Relaxed structures: Cs6CdZnBr10

Biaxial strain was applied to Cs6CdZnBr10 in the (001) plane. Positive strain is tensile. The atoms and the rest of the lattice relaxed, so that the only stress is the imposed one.

Cs6CdZnBr10 (I-42m), +1% biaxial strain in the (001) plane, relaxed in PBE (VASP):
{"group": "I-42m", "cell": {"a": 9.988, "c": 15.632}, "sites": [["Br", "4d", 0, 0.5, 0.25], ["Br", "8i", 0.1383, 0.1383, 0.5936], ["Br", "8i", 0.1475, 0.1475, 0.8989], ["Cd", "2a", 0, 0, 0], ["Cs", "4c", 0, 0.5, 0], ["Cs", "8i", 0.1628, 0.1628, 0.2487], ["Zn", "2b", 0, 0, 0.5]]}

Cs6CdZnBr10 (I-42m), +2% biaxial strain in the (001) plane, relaxed in PBE (VASP):
{"group": "I-42m", "cell": {"a": 10.087, "c": 15.477}, "sites": [["Br", "4d", 0, 0.5, 0.25], ["Br", "8i", 0.1373, 0.1373, 0.5941], ["Br", "8i", 0.1465, 0.1465, 0.8984], ["Cd", "2a", 0, 0, 0], ["Cs", "4c", 0, 0.5, 0], ["Cs", "8i", 0.1633, 0.1633, 0.2488], ["Zn", "2b", 0, 0, 0.5]]}

Cs6CdZnBr10 (I-42m), +3% biaxial strain in the (001) plane, relaxed in PBE (VASP):
{"group": "I-42m", "cell": {"a": 10.186, "c": 15.329}, "sites": [["Br", "4d", 0, 0.5, 0.25], ["Br", "8i", 0.1363, 0.1363, 0.5946], ["Br", "8i", 0.1455, 0.1455, 0.8979], ["Cd", "2a", 0, 0, 0], ["Cs", "4c", 0, 0.5, 0], ["Cs", "8i", 0.1637, 0.1637, 0.249], ["Zn", "2b", 0, 0, 0.5]]}

Cs6CdZnBr10 (I-42m), +3% biaxial strain in the (001) plane, other dimensions held, relaxed in PBE (VASP):
{"group": "I-42m", "cell": {"a": 10.186, "c": 15.793}, "sites": [["Br", "4d", 0, 0.5, 0.25], ["Br", "8i", 0.1357, 0.1357, 0.5933], ["Br", "8i", 0.144, 0.144, 0.8983], ["Cd", "2a", 0, 0, 0], ["Cs", "4c", 0, 0.5, 0], ["Cs", "8i", 0.1654, 0.1654, 0.2496], ["Zn", "2b", 0, 0, 0.5]]}
